Relaxed structures: BaIrRhO6

In BaIrRhO6, every Ba atom was replaced by Ca or Sr. Each began in the structure of BaIrRhO6, and the atoms and the lattice relaxed within its symmetry.

BaIrRhO6 (P312), relaxed in PBEsol (our DFT code):
{"group": "P312", "cell": {"a": 5.268, "c": 5.482}, "sites": [["Ba", "1a", 0, 0, 0], ["Ir", "1f", "2/3", "1/3", 0.5], ["O", "6l", 0.3955, 0.0039, 0.6952], ["Rh", "1d", "1/3", "2/3", 0.5]]}

BaIrRhO6 (P312), relaxed in LDA (GPAW):
{"group": "P312", "cell": {"a": 5.222, "c": 5.421}, "sites": [["Ba", "1a", 0, 0, 0], ["Ir", "1f", "2/3", "1/3", 0.5], ["O", "6l", 0.3943, 0.0051, 0.6941], ["Rh", "1d", "1/3", "2/3", 0.5]]}

BaIrRhO6 (P312), relaxed in MS-PBEl (VASP):
{"group": "P312", "cell": {"a": 5.312, "c": 5.641}, "sites": [["Ba", "1a", 0, 0, 0], ["Ir", "1f", "2/3", "1/3", 0.5], ["O", "6l", 0.3971, 0.0048, 0.692], ["Rh", "1d", "1/3", "2/3", 0.5]]}

BaIrRhO6 (P312), relaxed in HISS (our DFT code):
{"group": "P312", "cell": {"a": 5.224, "c": 5.574}, "sites": [["Ba", "1a", 0, 0, 0], ["Ir", "1f", "2/3", "1/3", 0.5], ["O", "6l", 0.4006, 0.0107, 0.6895], ["Rh", "1d", "1/3", "2/3", 0.5]]}

CaIrRhO6 (P312), spin-polarized, relaxed in r2SCAN (our DFT code):
{"group": "P312", "cell": {"a": 5.204, "c": 4.866}, "sites": [["Ca", "1a", 0, 0, 0], ["Ir", "1f", "2/3", "1/3", 0.5], ["O", "6l", 0.3748, 0.0066, 0.7145], ["Rh", "1d", "1/3", "2/3", 0.5]]}

CaIrRhO6 (P312), spin-polarized, relaxed in MS-PBEl (VASP):
{"group": "P312", "cell": {"a": 5.238, "c": 5.0}, "sites": [["Ca", "1a", 0, 0, 0], ["Ir", "1f", "2/3", "1/3", 0.5], ["O", "6l", 0.3757, 0.0063, 0.7109], ["Rh", "1d", "1/3", "2/3", 0.5]]}

CaIrRhO6 (P312), spin-polarized, relaxed in HSE06 (our DFT code) (doubtful):
{"group": "P312", "cell": {"a": 5.152, "c": 5.011}, "sites": [["Ca", "1a", 0, 0, 0], ["Ir", "1f", "2/3", "1/3", 0.5], ["O", "6l", 0.3699, 0.0055, 0.7084], ["Rh", "1d", "1/3", "2/3", 0.5]]}

SrIrRhO6 (P312), spin-polarized, relaxed in PBEsol (our DFT code):
{"group": "P312", "cell": {"a": 5.234, "c": 5.159}, "sites": [["Ir", "1f", "2/3", "1/3", 0.5], ["O", "6l", 0.3835, 0.0045, 0.7038], ["Rh", "1d", "1/3", "2/3", 0.5], ["Sr", "1a", 0, 0, 0]]}

SrIrRhO6 (P312), spin-polarized, relaxed in LDA (GPAW) (doubtful):
{"group": "P312", "cell": {"a": 5.195, "c": 5.037}, "sites": [["Ir", "1f", "2/3", "1/3", 0.5], ["O", "6l", 0.3855, 0.0053, 0.706], ["Rh", "1d", "1/3", "2/3", 0.5], ["Sr", "1a", 0, 0, 0]]}

SrIrRhO6 (P312), spin-polarized, relaxed in MS-PBEl (VASP) (doubtful):
{"group": "P312", "cell": {"a": 5.284, "c": 5.315}, "sites": [["Ir", "1f", "2/3", "1/3", 0.5], ["O", "6l", 0.3898, 0.0048, 0.7017], ["Rh", "1d", "1/3", "2/3", 0.5], ["Sr", "1a", 0, 0, 0]]}

CaIrRhO6 (P312), held on the lattice of BaIrRhO6, spin-polarized, relaxed in PBEsol (our DFT code):
{"group": "P312", "cell": {"a": 5.268, "c": 5.482}, "sites": [["Ca", "1a", 0, 0, 0], ["Ir", "1f", "2/3", "1/3", 0.5], ["O", "6l", 0.3764, 0.0057, 0.6921], ["Rh", "1d", "1/3", "2/3", 0.5]]}

CaIrRhO6 (P312), held on the lattice of BaIrRhO6, spin-polarized, relaxed in r2SCAN (our DFT code):
{"group": "P312", "cell": {"a": 5.274, "c": 5.566}, "sites": [["Ca", "1a", 0, 0, 0], ["Ir", "1f", "2/3", "1/3", 0.5], ["O", "6l", 0.3775, 0.0079, 0.6906], ["Rh", "1d", "1/3", "2/3", 0.5]]}

CaIrRhO6 (P312), held on the lattice of BaIrRhO6, spin-polarized, relaxed in MS-PBEl (VASP):
{"group": "P312", "cell": {"a": 5.313, "c": 5.642}, "sites": [["Ca", "1a", 0, 0, 0], ["Ir", "1f", "2/3", "1/3", 0.5], ["O", "6l", 0.3785, 0.0076, 0.6895], ["Rh", "1d", "1/3", "2/3", 0.5]]}

CaIrRhO6 (P312), held on the lattice of BaIrRhO6, spin-polarized, relaxed in HSE06 (our DFT code) (doubtful):
{"group": "P312", "cell": {"a": 5.246, "c": 5.588}, "sites": [["Ca", "1a", 0, 0, 0], ["Ir", "1f", "2/3", "1/3", 0.5], ["O", "6l", 0.3737, 0.0066, 0.6888], ["Rh", "1d", "1/3", "2/3", 0.5]]}
